Relaxed structures: HgZnSeTe

In HgZnSeTe, one Te atom in 8 was replaced by As, Br or Bi. All runs used one cell of 32 atoms, in which the atoms and the lattice relaxed.

As substituting for Te in HgZnSeTe (Pmm2), 1 in 8, relaxed in PBE (GPAW) (doubtful):
{"group": "Fmm2", "cell": {"a": 17.13, "b": 17.44, "c": 12.545}, "sites": [["As", "4a", 0, 0, 0.271], ["Hg", "8d", 0.1094, 0, 0.1285], ["Hg", "8d", 0.1266, 0, 0.6145], ["Hg", "16e", 0.1247, 0.2493, 0.1142], ["Se", "16e", 0.1243, 0.1226, 0.9897], ["Se", "16e", 0.1249, 0.1251, 0.4864], ["Te", "4a", 0, 0, 0.7612], ["Te", "8b", 0.25, 0.25, 0.2629], ["Te", "8c", 0, 0.2489, 0.2625], ["Te", "8d", 0.2481, 0, 0.2607], ["Zn", "8c", 0, 0.1186, 0.3751], ["Zn", "8c", 0, 0.1255, 0.8829], ["Zn", "16e", 0.2488, 0.1239, 0.8831]]}

Br substituting for Te in HgZnSeTe (Pmm2), 1 in 8, relaxed in PBE (GPAW):
{"group": "Fmm2", "cell": {"a": 17.21, "b": 17.584, "c": 12.712}, "sites": [["Br", "4a", 0, 0, 0.2806], ["Hg", "8d", 0.1281, 0, 0.6228], ["Hg", "8d", 0.1381, 0, 0.0976], ["Hg", "16e", 0.1243, 0.2494, 0.6171], ["Se", "16e", 0.125, 0.1283, 0.9836], ["Se", "16e", 0.1253, 0.1236, 0.4909], ["Te", "4a", 0, 0, 0.7636], ["Te", "8b", 0.25, 0.25, 0.2615], ["Te", "8c", 0, 0.2452, 0.2641], ["Te", "8d", 0.2438, 0, 0.2657], ["Zn", "8c", 0, 0.1244, 0.3915], ["Zn", "8c", 0, 0.1272, 0.8782], ["Zn", "16e", 0.2479, 0.1269, 0.3817]]}

Bi substituting for Te in HgZnSeTe (Pmm2), 1 in 8, relaxed in PBE (GPAW):
{"group": "Fmm2", "cell": {"a": 17.089, "b": 17.64, "c": 12.704}, "sites": [["Bi", "4a", 0, 0, 0.2776], ["Hg", "8d", 0.1112, 0, 0.1102], ["Hg", "8d", 0.1284, 0, 0.6175], ["Hg", "16e", 0.1267, 0.2471, 0.1161], ["Se", "16e", 0.125, 0.1253, 0.9847], ["Se", "16e", 0.1262, 0.1264, 0.4922], ["Te", "4a", 0, 0, 0.7611], ["Te", "8b", 0.25, 0.25, 0.2646], ["Te", "8c", 0, 0.2498, 0.7605], ["Te", "8d", 0.2432, 0, 0.2611], ["Zn", "8c", 0, 0.1258, 0.8789], ["Zn", "8c", 0, 0.1312, 0.3885], ["Zn", "16e", 0.2489, 0.1243, 0.3816]]}
